Relaxed structures: In5AlP4Sb2

In In5AlP4Sb2, every Sb atom was replaced by As or Bi. Each began in the structure of In5AlP4Sb2, and the atoms and the lattice relaxed within its symmetry.

In5AlP4Sb2 (P3m1), relaxed in PBEsol (VASP):
{"group": "P3m1", "cell": {"a": 4.25, "c": 20.978}, "sites": [["Al", "1b", "1/3", "2/3", 0.6573], ["In", "1a", 0, 0, 0.506], ["In", "1a", 0, 0, 0.9983], ["In", "1b", "1/3", "2/3", 0.1875], ["In", "1c", "2/3", "1/3", 0.3463], ["In", "1c", "2/3", "1/3", 0.8078], ["P", "1a", 0, 0, 0.6283], ["P", "1b", "1/3", "2/3", 0.308], ["P", "1b", "1/3", "2/3", 0.7701], ["P", "1c", "2/3", "1/3", 0.4677], ["Sb", "1a", 0, 0, 0.1308], ["Sb", "1c", "2/3", "1/3", 0.9419]]}

In5AlP4Sb2 (P3m1), relaxed in rVV10 (our DFT code):
{"group": "P3m1", "cell": {"a": 4.324, "c": 21.369}, "sites": [["Al", "1b", "1/3", "2/3", 0.6575], ["In", "1a", 0, 0, 0.5063], ["In", "1a", 0, 0, 0.9982], ["In", "1b", "1/3", "2/3", 0.1879], ["In", "1c", "2/3", "1/3", 0.3467], ["In", "1c", "2/3", "1/3", 0.8072], ["P", "1a", 0, 0, 0.6285], ["P", "1b", "1/3", "2/3", 0.3082], ["P", "1b", "1/3", "2/3", 0.7691], ["P", "1c", "2/3", "1/3", 0.4679], ["Sb", "1a", 0, 0, 0.1309], ["Sb", "1c", "2/3", "1/3", 0.9415]]}

In5AlP4Sb2 (P3m1), relaxed in r2SCAN+SOC (our DFT code):
{"group": "P3m1", "cell": {"a": 4.269, "c": 21.075}, "sites": [["Al", "1b", "1/3", "2/3", 0.6581], ["In", "1a", 0, 0, 0.5059], ["In", "1a", 0, 0, 0.9983], ["In", "1b", "1/3", "2/3", 0.1869], ["In", "1c", "2/3", "1/3", 0.3459], ["In", "1c", "2/3", "1/3", 0.8085], ["P", "1a", 0, 0, 0.6281], ["P", "1b", "1/3", "2/3", 0.3075], ["P", "1b", "1/3", "2/3", 0.7703], ["P", "1c", "2/3", "1/3", 0.4674], ["Sb", "1a", 0, 0, 0.1308], ["Sb", "1c", "2/3", "1/3", 0.9424]]}

In5AlP4As2 (P3m1), relaxed in r2SCAN (our DFT code):
{"group": "P3m1", "cell": {"a": 4.17, "c": 20.483}, "sites": [["Al", "1b", "1/3", "2/3", 0.6643], ["As", "1a", 0, 0, 0.1255], ["As", "1c", "2/3", "1/3", 0.9499], ["In", "1a", 0, 0, 0.5063], ["In", "1a", 0, 0, 0.9972], ["In", "1b", "1/3", "2/3", 0.1729], ["In", "1c", "2/3", "1/3", 0.3394], ["In", "1c", "2/3", "1/3", 0.8214], ["P", "1a", 0, 0, 0.6319], ["P", "1b", "1/3", "2/3", 0.2975], ["P", "1b", "1/3", "2/3", 0.7796], ["P", "1c", "2/3", "1/3", 0.4642]]}

In5AlP4As2 (P3m1), relaxed in PBEsol (VASP):
{"group": "P3m1", "cell": {"a": 4.156, "c": 20.397}, "sites": [["Al", "1b", "1/3", "2/3", 0.6637], ["As", "1a", 0, 0, 0.1257], ["As", "1c", "2/3", "1/3", 0.9497], ["In", "1a", 0, 0, 0.5062], ["In", "1a", 0, 0, 0.9972], ["In", "1b", "1/3", "2/3", 0.1733], ["In", "1c", "2/3", "1/3", 0.3396], ["In", "1c", "2/3", "1/3", 0.8211], ["P", "1a", 0, 0, 0.6319], ["P", "1b", "1/3", "2/3", 0.2978], ["P", "1b", "1/3", "2/3", 0.7795], ["P", "1c", "2/3", "1/3", 0.4643]]}

In5AlP4As2 (P3m1), relaxed in rVV10 (our DFT code):
{"group": "P3m1", "cell": {"a": 4.224, "c": 20.773}, "sites": [["Al", "1b", "1/3", "2/3", 0.6638], ["As", "1a", 0, 0, 0.1257], ["As", "1c", "2/3", "1/3", 0.9491], ["In", "1a", 0, 0, 0.5066], ["In", "1a", 0, 0, 0.9971], ["In", "1b", "1/3", "2/3", 0.1738], ["In", "1c", "2/3", "1/3", 0.3401], ["In", "1c", "2/3", "1/3", 0.8203], ["P", "1a", 0, 0, 0.6322], ["P", "1b", "1/3", "2/3", 0.2982], ["P", "1b", "1/3", "2/3", 0.7784], ["P", "1c", "2/3", "1/3", 0.4646]]}

In5AlP4As2 (P3m1), relaxed in r2SCAN+SOC (our DFT code):
{"group": "P3m1", "cell": {"a": 4.169, "c": 20.476}, "sites": [["Al", "1b", "1/3", "2/3", 0.6642], ["As", "1a", 0, 0, 0.1255], ["As", "1c", "2/3", "1/3", 0.9499], ["In", "1a", 0, 0, 0.5062], ["In", "1a", 0, 0, 0.9972], ["In", "1b", "1/3", "2/3", 0.1729], ["In", "1c", "2/3", "1/3", 0.3394], ["In", "1c", "2/3", "1/3", 0.8215], ["P", "1a", 0, 0, 0.6319], ["P", "1b", "1/3", "2/3", 0.2975], ["P", "1b", "1/3", "2/3", 0.7796], ["P", "1c", "2/3", "1/3", 0.4642]]}

In5AlP4Bi2 (P3m1), unstable to distortion according to a learned potential, relaxed in PBEsol (VASP):
{"group": "P3m1", "cell": {"a": 4.257, "c": 21.54}, "sites": [["Al", "1b", "1/3", "2/3", 0.6539], ["Bi", "1a", 0, 0, 0.1326], ["Bi", "1c", "2/3", "1/3", 0.9362], ["In", "1a", 0, 0, 0.5067], ["In", "1a", 0, 0, 0.9995], ["In", "1b", "1/3", "2/3", 0.1965], ["In", "1c", "2/3", "1/3", 0.3511], ["In", "1c", "2/3", "1/3", 0.8003], ["P", "1a", 0, 0, 0.6261], ["P", "1b", "1/3", "2/3", 0.3136], ["P", "1b", "1/3", "2/3", 0.764], ["P", "1c", "2/3", "1/3", 0.4694]]}

In5AlP4Bi2 (P3m1), unstable to distortion according to a learned potential, relaxed in rVV10 (our DFT code):
{"group": "P3m1", "cell": {"a": 4.325, "c": 22.043}, "sites": [["Al", "1b", "1/3", "2/3", 0.6538], ["Bi", "1a", 0, 0, 0.1329], ["Bi", "1c", "2/3", "1/3", 0.935], ["In", "1a", 0, 0, 0.5072], ["In", "1a", 0, 0, 0.9995], ["In", "1b", "1/3", "2/3", 0.1979], ["In", "1c", "2/3", "1/3", 0.3523], ["In", "1c", "2/3", "1/3", 0.7993], ["P", "1a", 0, 0, 0.6258], ["P", "1b", "1/3", "2/3", 0.3144], ["P", "1b", "1/3", "2/3", 0.7622], ["P", "1c", "2/3", "1/3", 0.4697]]}

In5AlP4Bi2 (P3m1), unstable to distortion according to a learned potential, relaxed in r2SCAN+SOC (our DFT code):
{"group": "P3m1", "cell": {"a": 4.285, "c": 21.592}, "sites": [["Al", "1b", "1/3", "2/3", 0.6547], ["Bi", "1a", 0, 0, 0.1328], ["Bi", "1c", "2/3", "1/3", 0.9367], ["In", "1a", 0, 0, 0.5066], ["In", "1a", 0, 0, 0.999], ["In", "1b", "1/3", "2/3", 0.1954], ["In", "1c", "2/3", "1/3", 0.3508], ["In", "1c", "2/3", "1/3", 0.801], ["P", "1a", 0, 0, 0.626], ["P", "1b", "1/3", "2/3", 0.3131], ["P", "1b", "1/3", "2/3", 0.7645], ["P", "1c", "2/3", "1/3", 0.4693]]}

In5AlP4Bi2 (P3m1), held on the lattice of In5AlP4Sb2, relaxed in r2SCAN (our DFT code):
{"group": "P3m1", "cell": {"a": 4.271, "c": 21.084}, "sites": [["Al", "1b", "1/3", "2/3", 0.6547], ["Bi", "1a", 0, 0, 0.1326], ["Bi", "1c", "2/3", "1/3", 0.938], ["In", "1a", 0, 0, 0.506], ["In", "1a", 0, 0, 0.9985], ["In", "1b", "1/3", "2/3", 0.1936], ["In", "1c", "2/3", "1/3", 0.3492], ["In", "1c", "2/3", "1/3", 0.8018], ["P", "1a", 0, 0, 0.6271], ["P", "1b", "1/3", "2/3", 0.3128], ["P", "1b", "1/3", "2/3", 0.7661], ["P", "1c", "2/3", "1/3", 0.4695]]}

In5AlP4Bi2 (P3m1), held on the lattice of In5AlP4Sb2, relaxed in PBEsol (VASP):
{"group": "P3m1", "cell": {"a": 4.251, "c": 20.978}, "sites": [["Al", "1b", "1/3", "2/3", 0.6531], ["Bi", "1a", 0, 0, 0.1325], ["Bi", "1c", "2/3", "1/3", 0.9366], ["In", "1a", 0, 0, 0.5065], ["In", "1a", 0, 0, 0.9986], ["In", "1b", "1/3", "2/3", 0.1953], ["In", "1c", "2/3", "1/3", 0.3503], ["In", "1c", "2/3", "1/3", 0.7997], ["P", "1a", 0, 0, 0.6277], ["P", "1b", "1/3", "2/3", 0.3141], ["P", "1b", "1/3", "2/3", 0.7652], ["P", "1c", "2/3", "1/3", 0.4704]]}

In5AlP4Bi2 (P3m1), held on the lattice of In5AlP4Sb2, relaxed in rVV10 (our DFT code):
{"group": "P3m1", "cell": {"a": 4.324, "c": 21.363}, "sites": [["Al", "1b", "1/3", "2/3", 0.6534], ["Bi", "1a", 0, 0, 0.1328], ["Bi", "1c", "2/3", "1/3", 0.9361], ["In", "1a", 0, 0, 0.5064], ["In", "1a", 0, 0, 0.9986], ["In", "1b", "1/3", "2/3", 0.1961], ["In", "1c", "2/3", "1/3", 0.3507], ["In", "1c", "2/3", "1/3", 0.7994], ["P", "1a", 0, 0, 0.6272], ["P", "1b", "1/3", "2/3", 0.3147], ["P", "1b", "1/3", "2/3", 0.7641], ["P", "1c", "2/3", "1/3", 0.4704]]}

In5AlP4Bi2 (P3m1), held on the lattice of In5AlP4Sb2, relaxed in r2SCAN+SOC (our DFT code):
{"group": "P3m1", "cell": {"a": 4.269, "c": 21.084}, "sites": [["Al", "1b", "1/3", "2/3", 0.6543], ["Bi", "1a", 0, 0, 0.1327], ["Bi", "1c", "2/3", "1/3", 0.937], ["In", "1a", 0, 0, 0.5061], ["In", "1a", 0, 0, 0.9984], ["In", "1b", "1/3", "2/3", 0.1946], ["In", "1c", "2/3", "1/3", 0.3499], ["In", "1c", "2/3", "1/3", 0.8008], ["P", "1a", 0, 0, 0.627], ["P", "1b", "1/3", "2/3", 0.3136], ["P", "1b", "1/3", "2/3", 0.7656], ["P", "1c", "2/3", "1/3", 0.4699]]}
